Crystal record: SrZrPd4Si4 (P4mm)

SrZrPd4Si4 was derived from SrZrPd4Ga4 (P4mm; itself made from LaPd2Ga2 by substitution) by replacing Ga by Si.

PBE: plane-wave DFT (VASP), gave the structure
MACE-MPA-0: machine-learned potential, relaxed for itself

Computing times, on virtual CPUs of a shared server
Method | k-points | One run
PBE (VASP) | 7×7×3 | 1.8 min on 1 CPU
r2SCAN+rVV10 (VASP) | 7×7×3 | 4.3 min on 1 CPU
MACE-MPA-0 | n/a | under 1 s on 1 CPU
One run is the wall time to compute the 10-atom cell from scratch, at fixed geometry with those k-points, plus any analysis of its bands, orbitals and charges, which differs between methods.

The density of states is a broadened average over interpolated bands, and can be 20% or more from the value at the Fermi level itself.

The crystal is tetragonal (P4mm). Its primitive cell in fractional coordinates:
a, b, c = 4.197, 4.197, 9.948 Å; α, β, γ = 90°, 90°, 90°
Si 0 0.5 0.487
Si 0.5 0 0.487
Si 0 0 0.8768
Si 0.5 0.5 0.1347
Sr 0.5 0.5 0.7476
Zr 0 0 0.2607
Pd 0 0.5 0.0121
Pd 0.5 0 0.0121
Pd 0 0 0.6138
Pd 0.5 0.5 0.3681

Property | Method and value
Formation energy (eV/atom) | PBE gives −0.697, MACE-MPA-0 gives −0.717
Volume per atom (Å³) | PBE gives 17.52, MACE-MPA-0 gives 17.48
Bulk modulus (GPa) | MACE-MPA-0 gives 116
Density of states at E_F (states/eV per atom) | PBE gives 0.53

It has no band gap in PBE, and the states at the Fermi level are mainly Pd d and Zr d.

At 0 K, MACE-MPA-0 finds no imaginary vibration in a supercell of 40 atoms.